Relaxed structures: Ca4Pd3Sb8

In Ca4Pd3Sb8, one Pd atom in 6 (site 2 of 3) was replaced by Cd or Au. All runs used one cell of 30 atoms, in which the atoms and the lattice relaxed.

Ca4Pd3Sb8 (P-4m2), relaxed in r2SCAN (VASP):
{"group": "P-4m2", "cell": {"a": 4.463, "c": 19.661}, "sites": [["Ca", "2g", 0, 0.5, 0.3803], ["Ca", "2g", 0, 0.5, 0.8733], ["Pd", "1a", 0, 0, 0], ["Pd", "1b", 0.5, 0.5, 0], ["Pd", "1c", 0.5, 0.5, 0.5], ["Sb", "2e", 0, 0, 0.2512], ["Sb", "2f", 0.5, 0.5, 0.253], ["Sb", "2g", 0, 0.5, 0.0748], ["Sb", "2g", 0, 0.5, 0.5656]]}

Ca4Pd3Sb8 (P-4m2), relaxed in PBEsol (VASP):
{"group": "P-4m2", "cell": {"a": 4.442, "c": 18.763}, "sites": [["Ca", "2g", 0, 0.5, 0.3828], ["Ca", "2g", 0, 0.5, 0.8756], ["Pd", "1a", 0, 0, 0], ["Pd", "1b", 0.5, 0.5, 0], ["Pd", "1c", 0.5, 0.5, 0.5], ["Sb", "2e", 0, 0, 0.2527], ["Sb", "2f", 0.5, 0.5, 0.2534], ["Sb", "2g", 0, 0.5, 0.08], ["Sb", "2g", 0, 0.5, 0.5717]]}

Cd substituting for Pd (site 2 of 3) in Ca4Pd3Sb8 (P-4m2), 1 in 6, relaxed in r2SCAN (VASP):
{"group": "I-42m", "cell": {"a": 6.31, "c": 39.669}, "sites": [["Ca", "8i", 0.249, 0.249, 0.935], ["Ca", "8i", 0.2498, 0.2498, 0.6907], ["Cd", "2a", 0, 0, 0], ["Pd", "2b", 0, 0, 0.5], ["Pd", "4c", 0, 0.5, 0], ["Pd", "4e", 0, 0, 0.2498], ["Sb", "4e", 0, 0, 0.127], ["Sb", "4e", 0, 0, 0.3716], ["Sb", "8h", 0, 0.5, 0.1269], ["Sb", "8i", 0.2371, 0.2371, 0.5401], ["Sb", "8i", 0.2497, 0.2497, 0.2827]]}

Cd substituting for Pd (site 2 of 3) in Ca4Pd3Sb8 (P-4m2), 1 in 6, relaxed in PBEsol (VASP):
{"group": "I-42m", "cell": {"a": 6.294, "c": 37.609}, "sites": [["Ca", "8i", 0.2472, 0.2472, 0.9364], ["Ca", "8i", 0.25, 0.25, 0.6921], ["Cd", "2a", 0, 0, 0], ["Pd", "2b", 0, 0, 0.5], ["Pd", "4c", 0, 0.5, 0], ["Pd", "4e", 0, 0, 0.25], ["Sb", "4e", 0, 0, 0.1273], ["Sb", "4e", 0, 0, 0.3724], ["Sb", "8h", 0, 0.5, 0.1278], ["Sb", "8i", 0.2374, 0.2374, 0.5429], ["Sb", "8i", 0.2499, 0.2499, 0.286]]}

Au substituting for Pd (site 2 of 3) in Ca4Pd3Sb8 (P-4m2), 1 in 6, relaxed in r2SCAN (VASP):
{"group": "I-42m", "cell": {"a": 6.329, "c": 39.101}, "sites": [["Au", "2a", 0, 0, 0], ["Ca", "8i", 0.2454, 0.2454, 0.9368], ["Ca", "8i", 0.2499, 0.2499, 0.1903], ["Pd", "2b", 0, 0, 0.5], ["Pd", "4c", 0, 0.5, 0], ["Pd", "4e", 0, 0, 0.25], ["Sb", "4e", 0, 0, 0.1264], ["Sb", "4e", 0, 0, 0.3739], ["Sb", "8h", 0, 0.5, 0.1259], ["Sb", "8i", 0.2425, 0.2425, 0.5391], ["Sb", "8i", 0.25, 0.25, 0.783]]}

Au substituting for Pd (site 2 of 3) in Ca4Pd3Sb8 (P-4m2), 1 in 6, relaxed in PBEsol (VASP):
{"group": "I-42m", "cell": {"a": 6.3, "c": 37.349}, "sites": [["Au", "2a", 0, 0, 0], ["Ca", "8i", 0.2453, 0.2453, 0.9378], ["Ca", "8i", 0.2499, 0.2499, 0.1917], ["Pd", "2b", 0, 0, 0.5], ["Pd", "4c", 0, 0.5, 0], ["Pd", "4e", 0, 0, 0.2501], ["Sb", "4e", 0, 0, 0.1269], ["Sb", "4e", 0, 0, 0.3737], ["Sb", "8h", 0, 0.5, 0.1269], ["Sb", "8i", 0.2425, 0.2425, 0.5416], ["Sb", "8i", 0.2498, 0.2498, 0.7862]]}
